Orthorhombic Gd2PtNiP2 from first principles

The starting structure is that of CaPtP (Pmc21), with Ca replaced by Gd, and the Pt on one of its sites replaced by Ni.

Method
VASP relaxed the atoms and the lattice in PBE+U, with PBE PAW potentials (P, Ni_pv, Gd, Pt), a 520 eV cutoff, Gaussian smearing of 0.1 eV, U = 6 eV on Gd f and 7×3×4 k-points along the computed cell's own vectors. The spins are collinear and spin–orbit coupling is left out, so no moment has an orbital part. An atom's moment is the part within a sphere round it, so the atoms' moments needn't add up to the cell's. In a test, a search of spin orders like the one below ended with antiparallel spins for three in four known antiferromagnets, and with parallel ones for seven in eight ferromagnets.

Computing times, on virtual CPUs of a shared server
Method | k-points | Work | Runs | Total CPU time
PBE+U (VASP) | 7×3×4 | 1 cell of 12 atoms, relaxed | 6 | 40 h
A total includes any relaxation, mostly from another method's geometry, and further runs for band edges, spin states, other properties or references, whose cells and meshes can differ.

The PBE+U formation energy is against the pure elements, each relaxed by the same method, and has no fitted corrections. In a test on known compounds, such values lay typically 0.05 eV per atom from measured enthalpies, and over 0.18 in one case of ten. It doesn't show whether the crystal is stable against other compounds.

Structure
The crystal is orthorhombic, Pmc21 (No. 26), with a = 3.964 Å, b = 8.084 Å, c = 6.975 Å. These and the sites are of the conventional cell, and the computed one has 12 atoms.

Element | Site | Position | Spin moment in PBE+U (μB)
P | 2b | 1/2, 0.1387, 0.7112 | −0.04
P | 2b | 1/2, 0.3863, 0.2283 | −0.04
Ni | 2b | 1/2, 0.6206, 0.0533 | −0.06
Gd | 2a | 0, 0.1307, 0.3894 | 6.92
Gd | 2a | 0, 0.6211, 0.3878 | 6.92
Pt | 2b | 1/2, 0.1266, 0.0558 | −0.01

Results
Property | Method and value
Net spin moment of the 12-atom cell | PBE+U gives 28.86 μB
Formation energy | PBE+U gives −1.255 eV/atom
Volume | PBE+U gives 18.63 Å³ per atom

In PBE+U the state given has parallel spins, and no gap or one of under 0.1 eV. Its spins started with sizes of 1.5 μB on Ni and 7 μB on Gd. The crystal was first relaxed from a start with the spin of Gd opposed to those of the 3d metals, and two other patterns of signs were then tried at that geometry. The first state is the one given. The nearest other had antiparallel spins that cancel, and lay 16 meV per atom of Gd above it. An order that wasn't tried may lie lower. The relaxation kept the symmetry of the atoms and their starting spins. Any distortions of under 0.02 Å were then averaged out.